Relaxed structures from a DFT study of Ce on C's site in C (Fd-3m)

They can include metastable forms and reference structures, such as a clean host or a free molecule. Learned potentials proposed many of the starting structures, and made any amorphous part.

A periodic cell (C279Ce, charge -1, atomic moments summing to 0.7 μB), relaxed in r2SCAN:
280
Lattice="0 -7.1195 10.6792 -7.1195 -10.6792 0 10.6792 0 -7.1195" pbc="T T T"
Ce 4.001 -10.234 -6.673
C 9.282 -1.399 -6.715
C 4.882 -7.553 -5.794
C 6.674 -5.779 -5.785
C 8.45 -4.009 -5.784
C 8.443 -0.44 -5.792
C 2.839 -9.067 -5.51
C 5.779 -6.672 -4.897
C 7.563 -4.894 -4.892
C 5.781 -3.115 -4.893
C 9.346 -3.117 -4.894
C 7.564 -1.334 -4.897
C 2.165 -10.197 -4.832
C 3.959 -8.389 -4.834
C 3.118 -11.119 -3.992
C 1.281 -9.341 -3.951
C 4.882 -9.35 -3.997
C 6.667 -7.566 -4.01
C 3.107 -7.508 -3.952
C 4.891 -5.775 -4
C 6.674 -4.002 -4.004
C 4.892 -2.226 -4.002
C 8.457 -2.223 -4.006
C 6.671 -0.445 -4.001
C 2.225 -12.014 -3.11
C 0.416 -10.232 -3.084
C 4.001 -10.233 -3.105
C 5.776 -8.454 -3.118
C 2.209 -8.439 -3.087
C 0.442 -6.669 -3.111
C 7.559 -6.677 -3.119
C 3.997 -6.643 -3.087
C 2.224 -4.886 -3.108
C 5.784 -4.89 -3.115
C 4.003 -3.112 -3.111
C 7.567 -3.113 -3.117
C 5.786 -1.338 -3.114
C 3.113 -12.909 -2.219
C -2.219 -11.124 -2.227
C 1.328 -11.124 -2.216
C 4.894 -11.122 -2.22
C -0.459 -9.343 -2.208
C 3.107 -9.339 -2.215
C 1.327 -7.555 -2.21
C 4.886 -7.558 -2.224
C -0.443 -5.781 -2.224
C 3.114 -5.767 -2.208
C 6.671 -5.785 -2.229
C 1.336 -4.005 -2.224
C 4.894 -4.001 -2.222
C 8.453 -4.005 -2.228
C 3.114 -2.222 -2.219
C 6.678 -2.226 -2.225
C 2.223 -13.796 -1.335
C 0.445 -12.016 -1.331
C 4.004 -12.007 -1.34
C -1.338 -10.232 -1.326
C 2.22 -10.232 -1.331
C 5.781 -10.232 -1.336
C 3.999 -8.451 -1.333
C 7.556 -8.456 -1.344
C -3.088 -8.441 -1.345
C 0.438 -8.45 -1.325
C -1.328 -6.667 -1.334
C 2.222 -6.667 -1.325
C 5.775 -6.675 -1.342
C 0.447 -4.894 -1.333
C 4.003 -4.888 -1.327
C 7.564 -4.896 -1.34
C 2.226 -3.114 -1.328
C 5.79 -3.116 -1.334
C 4.011 -1.335 -1.332
C 4.893 -12.889 -0.46
C 6.656 -7.564 -0.463
C 8.449 -5.788 -0.453
C 3.114 -14.683 -0.45
C 1.334 -12.907 -0.443
C -3.992 -11.119 -0.436
C -0.445 -11.125 -0.441
C 3.11 -11.121 -0.447
C -2.219 -9.341 -0.442
C 1.331 -9.342 -0.441
C 4.887 -9.343 -0.448
C -0.445 -7.56 -0.439
C 3.112 -7.561 -0.442
C -3.953 -7.509 -0.448
C -2.211 -5.769 -0.445
C 1.336 -5.782 -0.439
C 4.894 -5.785 -0.444
C -0.444 -4.009 -0.446
C 3.121 -4.006 -0.438
C 6.678 -4.009 -0.445
C 1.33 -2.233 -0.435
C 4.905 -2.231 -0.442
C 0.448 -13.798 0.446
C 4.006 -13.765 0.415
C -1.329 -12.017 0.448
C 2.221 -12.012 0.444
C 5.783 -12.006 0.437
C -3.104 -10.235 0.447
C 0.443 -10.232 0.447
C 3.999 -10.233 0.442
C -1.333 -8.451 0.449
C 2.222 -8.453 0.447
C 5.774 -8.457 0.437
C -4.834 -8.39 0.403
C 0.445 -6.672 0.45
C 4.003 -6.676 0.446
C 7.535 -6.682 0.413
C -3.087 -6.644 0.442
C -1.328 -4.889 0.445
C 5.792 -4.904 0.446
C 9.346 -4.899 0.443
C 0.448 -3.123 0.448
C 2.227 -4.897 0.45
C 4.036 -3.144 0.452
C 2.289 -1.394 0.486
C 1.338 -14.688 1.336
C -3.949 -12.958 1.341
C -0.441 -12.908 1.335
C 3.111 -12.896 1.328
C -2.214 -11.128 1.34
C 1.332 -11.121 1.334
C 4.887 -11.123 1.33
C -3.997 -9.352 1.328
C 6.658 -9.351 1.326
C -0.444 -9.341 1.338
C 3.111 -9.344 1.334
C -2.22 -7.558 1.336
C 1.334 -7.563 1.338
C 4.891 -7.566 1.332
C 8.4 -7.57 1.278
C -0.444 -5.784 1.339
C 3.117 -5.788 1.338
C 6.673 -5.792 1.328
C 10.24 -5.794 1.324
C 1.34 -4.014 1.342
C 4.912 -4.022 1.335
C -0.438 -2.235 1.33
C -5.508 -11.399 1.613
C 4.04 -15.512 2.166
C -1.327 -13.802 2.225
C 2.223 -13.788 2.223
C -3.087 -12.028 2.239
C 0.444 -12.011 2.224
C 3.999 -12.01 2.221
C -1.332 -10.233 2.227
C 2.222 -10.232 2.223
C 5.773 -10.24 2.22
C -3.116 -8.454 2.223
C 0.445 -8.453 2.227
C 4.002 -8.457 2.223
C 7.535 -8.471 2.209
C -1.334 -6.674 2.228
C 2.226 -6.676 2.227
C 5.783 -6.68 2.222
C 9.281 -6.718 2.16
C 0.447 -4.899 2.229
C 4.012 -4.905 2.227
C 7.566 -4.9 2.225
C 2.239 -3.143 2.24
C -6.637 -12.074 2.288
C -4.833 -10.276 2.288
C 1.325 -16.473 3.119
C -0.446 -14.683 3.114
C 3.116 -14.672 3.119
C -2.212 -12.91 3.12
C 1.329 -12.896 3.113
C 4.889 -12.896 3.11
C -0.445 -11.121 3.116
C 3.111 -11.122 3.112
C 6.656 -11.139 3.113
C 8.399 -9.4 3.111
C -2.221 -9.344 3.119
C 1.335 -9.343 3.114
C 4.89 -9.347 3.113
C -0.444 -7.563 3.117
C 3.115 -7.567 3.115
C 6.665 -7.571 3.109
C -2.228 -5.787 3.116
C 1.337 -5.789 3.118
C 4.897 -5.79 3.114
C -0.445 -4.013 3.121
C 3.123 -4.02 3.122
C -5.782 -12.959 3.17
C -3.952 -11.126 3.168
C -1.334 -15.576 4.002
C 2.166 -15.511 4.041
C -3.109 -13.798 4.007
C 0.416 -13.766 4.005
C 3.998 -13.782 4.001
C -4.882 -12.026 4.03
C -1.335 -12.009 4.009
C 2.222 -12.009 4.003
C 5.774 -12.018 4.002
C 7.533 -10.265 4.001
C -3.089 -10.235 4.033
C 0.445 -10.232 4.004
C 4.002 -10.235 4.003
C -1.334 -8.453 4.004
C 2.226 -8.456 4.004
C 5.78 -8.459 4.003
C 0.446 -6.677 4.006
C 4.007 -6.679 4.004
C 7.556 -6.677 4.002
C -1.337 -4.899 4.005
C 2.229 -4.905 4.011
C 0.448 -3.146 4.035
C -0.449 -16.463 4.893
C -2.222 -14.685 4.892
C 1.282 -14.629 4.895
C -3.998 -12.909 4.904
C -0.457 -12.892 4.892
C 3.108 -12.891 4.897
C -2.214 -11.122 4.906
C 1.333 -11.121 4.893
C 4.891 -11.123 4.895
C -4.007 -9.343 4.894
C -0.444 -9.345 4.893
C 3.115 -9.346 4.893
C 6.667 -9.35 4.894
C -2.23 -7.565 4.89
C 1.336 -7.567 4.894
C 4.895 -7.568 4.893
C -0.446 -5.789 4.895
C 3.119 -5.791 4.894
C 1.335 -4.022 4.91
C -3.108 -15.575 5.777
C 0.42 -15.56 5.795
C -4.891 -13.795 5.784
C -1.341 -13.79 5.784
C 2.21 -13.765 5.796
C -3.111 -12.014 5.79
C 0.439 -12.013 5.78
C 4.001 -12.008 5.786
C -1.331 -10.239 5.783
C 2.225 -10.234 5.783
C 0.446 -8.457 5.781
C 4.005 -8.458 5.783
C -1.337 -6.678 5.779
C 2.228 -6.679 5.783
C 5.79 -6.675 5.778
C 0.446 -4.904 5.789
C -2.21 -16.464 6.66
C -3.998 -14.681 6.664
C -0.454 -14.676 6.679
C -2.225 -12.904 6.674
C 1.329 -12.89 6.68
C -4.007 -11.121 6.671
C -0.443 -11.135 6.662
C 3.113 -11.12 6.678
C -2.232 -9.35 6.66
C 1.335 -9.348 6.669
C -0.449 -7.57 6.664
C 3.12 -7.566 6.67
C 1.338 -5.788 6.669
C -3.084 -17.352 7.536
C -4.882 -15.564 7.539
C 0.443 -10.263 7.538
C -1.349 -8.47 7.536
C -1.334 -15.57 7.566
C -3.113 -13.791 7.561
C -1.335 -12.02 7.56
C -3.12 -10.237 7.558
C 2.225 -8.454 7.565
C 0.446 -6.678 7.556
C -3.951 -16.462 8.403
C -5.784 -14.631 8.4
C -4.003 -12.893 8.446
C -2.23 -11.134 8.446
C -0.448 -9.398 8.4
C 1.328 -7.56 8.446
C -2.215 -14.676 8.451
C -4.831 -17.317 9.287
C -4.886 -13.767 9.329
C -3.117 -12.014 9.34
C -1.347 -10.261 9.331
C 0.404 -8.518 9.284
C -5.509 -16.186 9.959
C -0.721 -7.84 9.959

A periodic cell (C279Ce, charge +1, atomic moments summing to 0.8 μB), relaxed in r2SCAN:
280
Lattice="0 -7.1195 10.6792 -7.1195 -10.6792 0 10.6792 0 -7.1195" pbc="T T T"
C 9.314 -1.383 -6.71
Ce 3.866 -10.097 -6.535
C 4.869 -7.548 -5.785
C 6.671 -5.78 -5.784
C 8.451 -4.006 -5.784
C 8.441 -0.422 -5.787
C 2.763 -8.991 -5.433
C 5.778 -6.671 -4.891
C 7.562 -4.893 -4.891
C 5.785 -3.113 -4.893
C 9.346 -3.114 -4.895
C 7.565 -1.331 -4.893
C 2.123 -10.172 -4.792
C 3.941 -8.351 -4.792
C 3.115 -11.1 -3.989
C 4.869 -9.343 -3.99
C 6.666 -7.565 -4.007
C 4.889 -5.772 -3.996
C 6.676 -4 -4.003
C 4.896 -2.225 -4.004
C 8.458 -2.219 -4.007
C 6.669 -0.44 -3.999
C 1.252 -9.317 -3.921
C 3.087 -7.48 -3.921
C 2.222 -12.009 -3.112
C 0.404 -10.226 -3.072
C 3.996 -10.225 -3.097
C 2.195 -8.424 -3.062
C 5.775 -8.449 -3.114
C 0.432 -6.661 -3.102
C 7.56 -6.674 -3.116
C 3.996 -6.632 -3.072
C 2.222 -4.882 -3.104
C 5.787 -4.889 -3.112
C 4.008 -3.114 -3.114
C 7.568 -3.112 -3.116
C 5.788 -1.338 -3.115
C 3.114 -12.902 -2.221
C -2.215 -11.126 -2.229
C 1.327 -11.119 -2.212
C 4.891 -11.12 -2.217
C -0.468 -9.337 -2.199
C 3.101 -9.331 -2.205
C 4.886 -7.554 -2.216
C 1.316 -7.545 -2.194
C -0.451 -5.777 -2.218
C 3.111 -5.76 -2.199
C 6.673 -5.784 -2.225
C 1.335 -4.007 -2.225
C 4.898 -4.002 -2.221
C 8.455 -4.004 -2.226
C 3.12 -2.227 -2.227
C 6.68 -2.225 -2.225
C 2.223 -13.793 -1.334
C 0.445 -12.016 -1.329
C 4.001 -12.007 -1.335
C -1.341 -10.233 -1.323
C 2.217 -10.229 -1.323
C 5.778 -10.229 -1.332
C 7.557 -8.453 -1.34
C -3.097 -8.447 -1.343
C 0.431 -8.446 -1.315
C 3.997 -8.447 -1.325
C -1.336 -6.666 -1.329
C 2.219 -6.661 -1.316
C 5.78 -6.673 -1.335
C 0.444 -4.893 -1.331
C 4.008 -4.887 -1.322
C 7.566 -4.895 -1.337
C 2.234 -3.124 -1.337
C 5.794 -3.117 -1.335
C 4.02 -1.343 -1.34
C 4.892 -12.893 -0.453
C -3.976 -11.133 -0.452
C 6.663 -7.564 -0.453
C -3.972 -7.526 -0.45
C 8.453 -5.787 -0.45
C 1.346 -2.251 -0.451
C 3.116 -14.683 -0.448
C 1.335 -12.905 -0.441
C -0.444 -11.124 -0.44
C 3.109 -11.121 -0.44
C -2.223 -9.341 -0.441
C 1.328 -9.339 -0.435
C 4.887 -9.34 -0.442
C -0.451 -7.557 -0.433
C 3.11 -7.558 -0.435
C -2.221 -5.773 -0.442
C 1.332 -5.779 -0.434
C 4.896 -5.785 -0.44
C -0.445 -4.009 -0.446
C 3.125 -4.009 -0.438
C 6.681 -4.008 -0.443
C 4.909 -2.233 -0.444
C 0.449 -13.797 0.448
C 4.005 -13.776 0.428
C -1.328 -12.017 0.447
C 2.221 -12.012 0.448
C 5.78 -12.006 0.442
C -3.104 -10.239 0.444
C 3.999 -10.231 0.447
C 5.777 -8.454 0.443
C -4.85 -8.424 0.411
C -3.102 -6.656 0.446
C 7.549 -6.679 0.428
C -1.333 -4.891 0.447
C 5.794 -4.902 0.449
C 9.347 -4.897 0.444
C 0.453 -3.126 0.442
C 4.037 -3.143 0.448
C 2.299 -1.408 0.447
C 0.442 -10.231 0.451
C -1.337 -8.45 0.452
C 2.221 -8.45 0.452
C 0.442 -6.67 0.454
C 4.004 -6.673 0.451
C 2.228 -4.896 0.452
C 1.339 -14.689 1.34
C -3.947 -12.958 1.333
C -0.441 -12.906 1.337
C 3.113 -12.9 1.336
C -2.216 -11.128 1.339
C 1.332 -11.121 1.337
C 4.887 -11.121 1.334
C -3.994 -9.355 1.326
C -0.447 -9.341 1.34
C 3.111 -9.341 1.338
C 6.662 -9.347 1.33
C -2.225 -7.56 1.338
C 1.332 -7.561 1.341
C 4.892 -7.564 1.337
C 8.419 -7.574 1.296
C -0.447 -5.783 1.34
C 3.116 -5.786 1.34
C 6.676 -5.79 1.335
C 10.246 -5.797 1.319
C 1.34 -4.013 1.341
C 4.912 -4.02 1.337
C -0.434 -2.238 1.325
C -5.536 -11.373 1.503
C 4.039 -15.544 2.176
C -1.33 -13.798 2.226
C 2.222 -13.793 2.229
C -3.093 -12.027 2.232
C 0.443 -12.01 2.225
C 3.999 -12.01 2.225
C -1.334 -10.232 2.227
C 2.222 -10.231 2.226
C 5.776 -10.236 2.224
C -3.118 -8.454 2.225
C 0.443 -8.452 2.228
C 4.002 -8.454 2.226
C 7.545 -8.463 2.217
C -1.337 -6.673 2.229
C 2.225 -6.674 2.229
C 5.783 -6.676 2.226
C 9.315 -6.711 2.175
C 0.446 -4.897 2.229
C 4.011 -4.901 2.228
C 7.566 -4.895 2.228
C 2.24 -3.137 2.233
C -6.64 -12.062 2.256
C -4.85 -10.268 2.256
C 1.322 -16.467 3.135
C -0.45 -14.679 3.119
C 3.115 -14.669 3.137
C -2.218 -12.907 3.12
C 1.326 -12.894 3.119
C 4.89 -12.896 3.115
C -0.447 -11.12 3.117
C 3.11 -11.12 3.115
C 6.662 -11.13 3.115
C 8.417 -9.381 3.107
C -2.225 -9.343 3.117
C 1.333 -9.342 3.115
C 4.891 -9.344 3.114
C -0.447 -7.563 3.117
C 3.114 -7.565 3.116
C 6.666 -7.566 3.113
C -2.228 -5.784 3.116
C 1.335 -5.786 3.118
C 4.895 -5.787 3.116
C -0.445 -4.008 3.118
C 3.121 -4.015 3.121
C -5.777 -12.94 3.153
C -3.971 -11.129 3.152
C -1.34 -15.57 4.006
C -3.114 -13.794 4.007
C 0.403 -13.754 4.011
C 3.996 -13.777 4.01
C -4.89 -12.019 4.023
C -1.343 -12.003 4.009
C 2.218 -12.005 4.006
C 5.777 -12.013 4.006
C 7.546 -10.25 4.003
C -3.104 -10.232 4.022
C 0.443 -10.23 4.004
C 4.003 -10.233 4.004
C -1.337 -8.452 4.004
C 2.225 -8.455 4.003
C 5.782 -8.455 4.004
C 0.445 -6.675 4.005
C 4.006 -6.676 4.004
C 7.551 -6.669 4.008
C -1.336 -4.896 4.005
C 2.227 -4.9 4.009
C 0.446 -3.132 4.023
C 2.123 -15.472 4.065
C -0.458 -16.454 4.901
C -2.228 -14.68 4.895
C 1.253 -14.601 4.919
C -4.004 -12.904 4.902
C -0.469 -12.882 4.897
C 3.103 -12.885 4.905
C -2.225 -11.118 4.902
C 1.329 -11.119 4.894
C 4.892 -11.12 4.896
C -4.012 -9.341 4.895
C -0.447 -9.343 4.892
C 3.115 -9.345 4.891
C 6.671 -9.343 4.894
C -2.23 -7.564 4.891
C 1.336 -7.566 4.891
C 4.895 -7.565 4.893
C -0.446 -5.786 4.893
C 3.117 -5.787 4.894
C 1.335 -4.013 4.903
C -3.112 -15.572 5.78
C 0.396 -15.545 5.812
C -4.895 -13.793 5.785
C -1.351 -13.781 5.789
C 2.196 -13.743 5.812
C -3.119 -12.009 5.79
C 0.432 -12.004 5.783
C 4.002 -12.004 5.79
C -1.338 -10.234 5.782
C 2.226 -10.233 5.78
C 0.446 -8.457 5.778
C 4.008 -8.457 5.779
C -1.336 -6.676 5.779
C 2.229 -6.678 5.779
C 5.785 -6.671 5.781
C 0.446 -4.9 5.785
C -2.215 -16.461 6.663
C -4.001 -14.679 6.667
C -0.471 -14.665 6.69
C -2.234 -12.898 6.677
C 1.318 -12.877 6.69
C -4.011 -11.119 6.674
C -0.451 -11.13 6.663
C 3.113 -11.118 6.678
C 1.336 -9.351 6.662
C -2.233 -9.347 6.664
C -0.447 -7.57 6.663
C 3.124 -7.568 6.663
C 1.34 -5.787 6.666
C -3.086 -17.355 7.536
C -4.882 -15.57 7.542
C 0.445 -10.26 7.537
C -1.341 -8.468 7.54
C 0.452 -6.683 7.55
C -1.345 -15.566 7.573
C -3.119 -13.789 7.565
C -1.341 -12.014 7.563
C -3.121 -10.233 7.561
C 2.233 -8.462 7.55
C -3.951 -16.469 8.401
C -5.779 -14.648 8.417
C -2.233 -11.129 8.449
C -0.441 -9.397 8.399
C 1.345 -7.575 8.426
C -2.224 -14.674 8.456
C -4.008 -12.894 8.451
C -4.822 -17.355 9.272
C -4.892 -13.775 9.337
C -3.119 -12.012 9.343
C -1.34 -10.254 9.331
C 0.447 -8.527 9.272
C -5.538 -16.297 9.986
C -0.611 -7.813 9.985

A periodic cell (C127Ce, charge +2), relaxed in HSE06:
128
Lattice="7.1195 -7.1195 0 7.1195 0 7.1195 0 -7.1195 7.1195" pbc="T T T"
C 3.144 -2.253 1.324
C 4.826 -3.934 1.356
C 1.556 -0.665 1.413
C 6.312 -5.415 1.7
C 7.588 -8.488 2.224
C 3.964 -4.874 2.244
C 2.225 -3.121 2.221
C 5.681 -6.62 2.327
C 6.68 -7.543 3.121
C 8.433 -5.79 3.12
C 3.099 -3.996 3.121
C 1.344 -2.24 3.128
C 4.887 -2.206 3.121
C 3.133 -0.451 3.129
C 4.826 -5.762 3.183
C 6.65 -3.936 3.182
C 7.565 -10.237 4
C 5.789 -8.459 3.995
C 9.345 -8.454 4.01
C 3.994 -6.678 4.013
C 7.561 -6.671 4.015
C 2.225 -4.897 3.996
C 5.762 -4.874 4.044
C 3.998 -3.108 4.01
C 6.683 -9.347 4.89
C 4.905 -7.568 4.886
C 8.456 -7.565 4.897
C 3.144 -5.794 4.864
C 6.671 -5.78 4.903
C 10.238 -5.792 4.89
C 1.344 -3.99 4.877
C 4.887 -3.996 4.911
C 8.459 -4.016 4.886
C 6.683 -2.255 4.863
C 3.114 -2.221 4.896
C 4.88 -0.45 4.877
C 7.589 -12.014 5.749
C 2.293 -6.707 5.712
C 5.789 -10.242 5.778
C 9.345 -10.227 5.783
C 4.027 -8.471 5.766
C 7.565 -8.455 5.782
C 11.118 -8.454 5.783
C 5.788 -6.678 5.782
C 9.344 -6.675 5.783
C 4.01 -4.897 5.782
C 7.567 -4.899 5.782
C 5.785 -3.121 5.782
C 6.599 -0.671 6.446
C 1.553 -5.705 6.455
C 6.68 -11.117 6.694
C 4.905 -9.351 6.669
C 8.456 -9.34 6.672
C 3.154 -7.586 6.65
C 6.679 -7.566 6.671
C 10.232 -7.565 6.672
C 4.903 -5.788 6.669
C 8.457 -5.788 6.671
C 12.008 -5.788 6.696
C 3.133 -3.989 6.667
C 6.679 -4.013 6.669
C 10.242 -4.015 6.669
C 8.478 -2.265 6.65
C 4.88 -2.241 6.668
C 9.378 -12.014 7.535
C 2.294 -8.526 7.53
C 12.903 -8.489 7.537
C 5.681 -11.91 7.616
C 3.994 -10.224 7.559
C 7.561 -10.223 7.565
C 11.127 -10.237 7.561
C 5.788 -8.455 7.558
C 9.344 -8.454 7.562
C 4.02 -6.687 7.55
C 7.567 -6.678 7.559
C 11.112 -6.671 7.566
C 5.79 -4.901 7.558
C 9.344 -4.899 7.559
C 7.576 -3.131 7.551
Ce 7.365 -13.605 7.755
C 8.434 -11.117 8.447
C 10.238 -9.347 8.445
C 4.903 -7.568 8.448
C 8.457 -7.566 8.449
C 12.008 -7.541 8.449
C 3.134 -5.801 8.436
C 6.68 -5.789 8.448
C 4.902 -4.011 8.445
C 8.459 -4.013 8.449
C 6.692 -2.244 8.437
C 6.671 -9.334 8.457
C 10.225 -5.78 8.457
C 9.378 -13.82 9.342
C 11.131 -12.022 9.335
C 9.348 -10.242 9.336
C 12.91 -10.242 9.335
C 4.01 -8.455 9.34
C 7.567 -8.455 9.338
C 11.131 -8.459 9.337
C 5.79 -6.679 9.336
C 9.344 -6.678 9.338
C 7.568 -4.901 9.336
C 7.512 -11.911 9.445
C 5.762 -10.193 9.363
C 10.24 -11.135 10.221
C 8.459 -9.351 10.221
C 12.025 -9.349 10.222
C 6.679 -7.568 10.224
C 10.242 -7.568 10.222
C 4.902 -5.792 10.226
C 8.459 -5.788 10.224
C 6.683 -4.011 10.226
C 11.127 -13.795 11.119
C 9.347 -12.021 11.114
C 12.91 -12.021 11.114
C 7.566 -10.225 11.131
C 11.133 -10.245 11.111
C 5.786 -8.454 11.116
C 9.36 -8.471 11.097
C 7.576 -6.686 11.106
C 12.025 -11.135 12.007
C 10.249 -9.359 11.998
C 8.478 -7.587 11.972
C 6.692 -5.8 11.993
C 7.598 -8.527 12.829
C 12.904 -13.819 12.867
C 11.131 -12.02 12.898
C 9.36 -10.26 12.885

A periodic cell (C127Ce, charge +1, net moment 1 μB), relaxed in HSE06:
128
Lattice="7.1195 -7.1195 0 7.1195 0 7.1195 0 -7.1195 7.1195" pbc="T T T"
C 4.839 -3.948 1.345
C 3.15 -2.258 1.323
C 1.581 -0.68 1.485
C 6.343 -5.447 1.669
C 7.599 -8.497 2.242
C 3.974 -4.881 2.237
C 2.229 -3.126 2.222
C 5.699 -6.626 2.309
C 6.685 -7.549 3.119
C 8.441 -5.794 3.118
C 3.106 -4.003 3.116
C 1.341 -2.25 3.134
C 4.894 -2.215 3.116
C 3.143 -0.449 3.135
C 4.839 -5.774 3.171
C 6.664 -3.95 3.169
C 7.569 -10.238 4
C 5.791 -8.458 3.997
C 9.349 -8.458 4.011
C 4 -6.677 4.008
C 7.564 -6.674 4.012
C 2.229 -4.897 3.993
C 5.77 -4.882 4.033
C 4.002 -3.113 4.006
C 6.684 -9.348 4.89
C 4.905 -7.569 4.888
C 8.459 -7.567 4.896
C 3.149 -5.796 4.861
C 6.675 -5.784 4.9
C 10.239 -5.792 4.89
C 1.341 -3.985 4.869
C 4.894 -4.003 4.904
C 8.46 -4.014 4.888
C 6.685 -2.261 4.858
C 3.116 -2.224 4.894
C 4.873 -0.449 4.866
C 7.599 -11.996 5.741
C 2.29 -6.682 5.72
C 5.791 -10.241 5.78
C 9.349 -10.227 5.78
C 4.022 -8.466 5.772
C 7.567 -8.456 5.782
C 11.116 -8.459 5.779
C 5.79 -6.679 5.782
C 9.345 -6.677 5.782
C 4.016 -4.897 5.779
C 7.569 -4.9 5.782
C 5.785 -3.127 5.779
C 1.579 -5.633 6.442
C 6.516 -0.695 6.425
C 6.685 -11.119 6.689
C 4.905 -9.35 6.67
C 8.459 -9.342 6.671
C 3.145 -7.578 6.66
C 6.68 -7.567 6.671
C 10.233 -7.568 6.671
C 4.905 -5.789 6.669
C 8.458 -5.789 6.671
C 12.01 -5.794 6.69
C 3.144 -3.983 6.67
C 6.68 -4.014 6.669
C 10.241 -4.013 6.67
C 4.873 -2.253 6.67
C 8.469 -2.252 6.661
C 9.391 -11.994 7.53
C 12.88 -8.502 7.529
C 5.699 -11.929 7.612
C 4 -10.23 7.561
C 7.564 -10.226 7.564
C 11.128 -10.238 7.559
C 2.29 -8.519 7.555
C 5.79 -8.456 7.559
C 9.345 -8.456 7.561
C 4.02 -6.684 7.554
C 7.568 -6.678 7.56
C 11.115 -6.675 7.563
C 5.791 -4.901 7.559
C 9.345 -4.9 7.559
C 7.574 -3.129 7.554
Ce 7.413 -13.67 7.688
C 8.442 -11.12 8.444
C 10.239 -9.348 8.446
C 4.905 -7.569 8.449
C 8.458 -7.567 8.449
C 12.01 -7.548 8.444
C 3.134 -5.799 8.439
C 6.681 -5.79 8.449
C 4.903 -4.011 8.447
C 8.46 -4.013 8.449
C 6.692 -2.24 8.437
C 6.675 -9.338 8.455
C 10.228 -5.783 8.455
C 11.132 -12.021 9.336
C 9.348 -10.241 9.337
C 12.911 -10.24 9.336
C 4.016 -8.459 9.342
C 7.569 -8.456 9.338
C 11.13 -8.458 9.337
C 5.791 -6.679 9.337
C 9.345 -6.679 9.338
C 7.569 -4.901 9.337
C 9.391 -13.827 9.363
C 7.519 -11.931 9.426
C 5.77 -10.205 9.357
C 10.24 -11.134 10.224
C 8.46 -9.35 10.225
C 12.025 -9.348 10.224
C 6.68 -7.57 10.224
C 10.241 -7.568 10.225
C 4.903 -5.791 10.227
C 8.46 -5.789 10.225
C 6.683 -4.011 10.227
C 11.128 -13.799 11.119
C 9.348 -12.021 11.116
C 12.911 -12.021 11.117
C 7.566 -10.231 11.127
C 11.132 -10.243 11.115
C 5.785 -8.459 11.111
C 9.355 -8.466 11.107
C 7.574 -6.685 11.109
C 12.025 -11.134 12.009
C 10.245 -9.355 12.003
C 8.469 -7.577 11.986
C 6.692 -5.801 11.998
C 7.573 -8.522 12.836
C 12.881 -13.829 12.855
C 11.13 -12.021 12.9
C 9.355 -10.251 12.892

A periodic cell (C127Ce), relaxed in HSE06:
128
Lattice="7.1195 -7.1195 0 7.1195 0 7.1195 0 -7.1195 7.1195" pbc="T T T"
C 4.858 -3.967 1.332
C 3.15 -2.258 1.33
C 6.418 -5.516 1.601
C 1.591 -0.684 1.571
C 3.988 -4.889 2.229
C 2.229 -3.128 2.227
C 7.604 -8.504 2.272
C 5.728 -6.635 2.281
C 6.685 -7.554 3.121
C 8.449 -5.791 3.122
C 3.113 -4.006 3.111
C 1.334 -2.257 3.145
C 4.897 -2.223 3.11
C 3.15 -0.442 3.146
C 4.858 -5.786 3.151
C 6.677 -3.967 3.151
C 7.567 -10.234 4.002
C 5.787 -8.453 4.002
C 9.349 -8.459 4.016
C 4.003 -6.672 4.003
C 7.565 -6.673 4.012
C 2.229 -4.891 3.989
C 5.778 -4.889 4.019
C 4.004 -3.115 4.002
C 6.678 -9.344 4.893
C 4.898 -7.563 4.893
C 8.457 -7.565 4.898
C 3.15 -5.788 4.859
C 6.675 -5.783 4.899
C 10.235 -5.786 4.893
C 1.334 -3.973 4.86
C 4.897 -4.008 4.895
C 8.455 -4.006 4.893
C 6.677 -2.264 4.854
C 3.113 -2.224 4.894
C 4.858 -0.444 4.854
C 7.604 -11.965 5.733
C 2.279 -6.641 5.731
C 5.787 -10.235 5.784
C 9.349 -10.221 5.778
C 4.008 -8.454 5.783
C 7.564 -8.453 5.784
C 11.107 -8.461 5.776
C 5.787 -6.675 5.784
C 9.342 -6.674 5.784
C 4.018 -4.891 5.778
C 7.565 -4.897 5.784
C 5.778 -3.131 5.776
C 1.591 -5.545 6.433
C 6.417 -0.715 6.403
C 6.685 -11.116 6.683
C 4.898 -9.344 6.674
C 8.457 -9.339 6.672
C 3.128 -7.559 6.678
C 6.677 -7.564 6.673
C 10.229 -7.566 6.671
C 4.902 -5.784 6.672
C 8.455 -5.785 6.673
C 12.008 -5.795 6.682
C 3.151 -3.972 6.675
C 6.675 -4.011 6.671
C 10.236 -4.006 6.674
C 4.858 -2.263 6.673
C 8.449 -2.234 6.679
C 9.399 -11.963 7.529
C 12.847 -8.513 7.523
Ce 7.515 -13.793 7.563
C 5.728 -11.957 7.601
C 4.003 -10.234 7.566
C 7.565 -10.226 7.564
C 11.123 -10.235 7.559
C 2.279 -8.505 7.595
C 5.787 -8.453 7.562
C 9.342 -8.453 7.563
C 4.015 -6.675 7.562
C 7.565 -6.675 7.562
C 11.114 -6.675 7.562
C 5.787 -4.897 7.562
C 9.342 -4.897 7.562
C 7.565 -3.124 7.561
C 8.449 -11.116 8.445
C 12.007 -7.554 8.442
C 3.128 -5.791 8.446
C 6.685 -2.234 8.442
C 6.675 -9.339 8.454
C 10.235 -9.344 8.45
C 4.903 -7.565 8.453
C 8.455 -7.564 8.452
C 6.677 -5.785 8.451
C 10.229 -5.783 8.454
C 4.898 -4.005 8.451
C 8.457 -4.011 8.453
C 11.127 -12.015 9.341
C 5.778 -10.218 9.348
C 9.344 -10.233 9.341
C 12.906 -10.234 9.34
C 4.018 -8.459 9.347
C 7.565 -8.453 9.34
C 11.124 -8.453 9.34
C 5.787 -6.675 9.34
C 9.342 -6.675 9.34
C 7.564 -4.897 9.34
C 9.399 -13.827 9.393
C 7.531 -11.956 9.4
C 10.235 -11.126 10.23
C 8.455 -9.344 10.231
C 12.019 -9.342 10.23
C 6.675 -7.566 10.226
C 10.236 -7.563 10.231
C 4.898 -5.786 10.232
C 8.457 -5.784 10.226
C 6.678 -4.006 10.231
C 11.123 -13.797 11.121
C 9.344 -12.015 11.123
C 12.906 -12.016 11.122
C 7.561 -10.235 11.122
C 11.125 -10.235 11.122
C 5.778 -8.461 11.105
C 9.344 -8.454 11.121
C 7.565 -6.676 11.113
C 12.019 -11.127 12.014
C 10.235 -9.343 12.013
C 8.449 -7.558 12.003
C 6.686 -5.795 12.003
C 12.847 -13.834 12.843
C 7.531 -8.513 12.843
C 11.125 -12.016 12.904
C 9.344 -10.236 12.903
